Relaxed structures: BaSnO2

Biaxial strain was applied to BaSnO2 in the (001) plane. Positive strain is tensile. Indices refer to the conventional cell of the ordered crystal (P4mm). The atoms and the rest of the lattice relaxed, so that the only stress is the imposed one.

BaSnO2 (P4mm), relaxed in PBE (GPAW) (doubtful):
{"group": "P4mm", "cell": {"a": 4.273, "c": 4.248}, "sites": [["Ba", "1a", 0, 0, 0.3158], ["O", "2c", 0, 0.5, 0.9481], ["Sn", "1b", 0.5, 0.5, 0.788]]}

BaSnO2 (P4mm), -0.75% biaxial strain in the (001) plane, relaxed in PBE (GPAW) (doubtful):
{"group": "P4mm", "cell": {"a": 4.241, "c": 4.331}, "sites": [["Ba", "1a", 0, 0, 0.3113], ["O", "2c", 0, 0.5, 0.9507], ["Sn", "1b", 0.5, 0.5, 0.7873]]}

BaSnO2 (P4mm), -1.5% biaxial strain in the (001) plane, relaxed in PBE (GPAW) (doubtful):
{"group": "P4mm", "cell": {"a": 4.209, "c": 4.42}, "sites": [["Ba", "1a", 0, 0, 0.3066], ["O", "2c", 0, 0.5, 0.9533], ["Sn", "1b", 0.5, 0.5, 0.7869]]}

BaSnO2 (P4mm), -2.25% biaxial strain in the (001) plane, relaxed in PBE (GPAW) (doubtful):
{"group": "P4mm", "cell": {"a": 4.177, "c": 4.514}, "sites": [["Ba", "1a", 0, 0, 0.3019], ["O", "2c", 0, 0.5, 0.9556], ["Sn", "1b", 0.5, 0.5, 0.7869]]}

BaSnO2 (P4mm), -2.25% biaxial strain in the (001) plane, other dimensions held, relaxed in PBE (GPAW) (doubtful):
{"group": "P4mm", "cell": {"a": 4.177, "c": 4.248}, "sites": [["Ba", "1a", 0, 0, 0.3232], ["O", "2c", 0, 0.5, 0.948], ["Sn", "1b", 0.5, 0.5, 0.7809]]}
